Crystal record: Ca2PbO3 (P-3m1)

Ca2PbO3 was built from Ca2CdO3 (P-3m1) by replacing Cd by Pb.

VASP relaxed the cell in PBEsol, with PBE PAW potentials (O, Ca_sv, Pb_d), a 520 eV cutoff, Gaussian smearing of 0.02 eV. A copy was also relaxed with the hybrid HSE06 (VASP) and the machine-learned potential SevenNet-0+D3(BJ).

Computing times, on virtual CPUs of a shared AMD EPYC server
Method | k-points | One run
PBEsol (VASP) | 9×9×3 | 73 s on 1 CPU
r2SCAN (VASP) | 9×9×3 | 3.1 min on 2 CPUs
v2-sregTM (VASP) | 9×9×3 | 3.9 min on 1 CPU
LC-ωPBE (VASP) | 5×5×2 | 4.8 min on 8 CPUs
HSE06 (VASP) | 5×5×2 | 5.7 min on 16 CPUs
RPA@r2SCAN (VASP) | n/a | 72 min on 8 CPUs
SevenNet-0+D3(BJ) | n/a | under 1 s on 1 CPU
One run is the wall time to compute the 6-atom cell from scratch, at fixed geometry with those k-points, plus any analysis of its bands, orbitals and charges, which differs between methods. Semilocal runs correct the energies, forces and stresses of HSE06 (VASP) for a coarse k-mesh, and a single run's time leaves them out. The RPA's time for a cell covers about twenty starts of its program, on the primitive cell and several k-meshes, which count as one run.

Spin-orbit coupling is left out of the properties listed below, though the crystal holds Pb. The HSE06 k-mesh is coarse, which can put its gap about 0.05 eV off.

Trigonal, P-3m1 (No. 164), with a = 3.453 Å, c = 8.624 Å
O 1b (0, 0, 1/2), 2d (2/3, 1/3, 0.192)
Ca 2d (1/3, 2/3, 0.342)
Pb 1a (0, 0, 0)

Property | Method and value
Band gap (eV) | PBEsol gives 2.00, HSE06 gives 3.06
Formation energy (eV/atom) | PBEsol gives −2.363, HSE06 gives −2.278, SevenNet-0+D3(BJ) gives −2.407
Volume per atom (Å³) | PBEsol gives 14.84, HSE06 gives 15.14, SevenNet-0+D3(BJ) gives 14.99
Bulk modulus (GPa) | PBEsol gives 109, SevenNet-0+D3(BJ) gives 93
Harmonic-mean hole mass (m_e) | PBEsol gives 0.66, HSE06 gives 0.74
Long-wavelength refractive index | PBEsol gives 2.33

In PBEsol the gap is indirect; the valence edge is mainly O p; the conduction edge is mainly O p and Pb p. LC-ωPBE typically makes a semiconductor's gap 4.5 eV too wide. The hybrid LC-ωPBE in the program VASP disagrees on the band gap, giving 7.65 eV.

At 0 K, PBEsol finds no imaginary vibration at the zone centre, though SevenNet-0+D3(BJ) finds it unstable, with imaginary vibration in a supercell of 24 atoms (down to 56i cm⁻¹). The RPA's numerical error is about 5 meV per atom in a crystal with a clear gap and 15 in one without, or at times three times that, so it doesn't resolve smaller differences. In RPA@r2SCAN (VASP), at the PBEsol geometry and so with some strain energy, this crystal's formation energy from the elements is −2.478 eV/atom.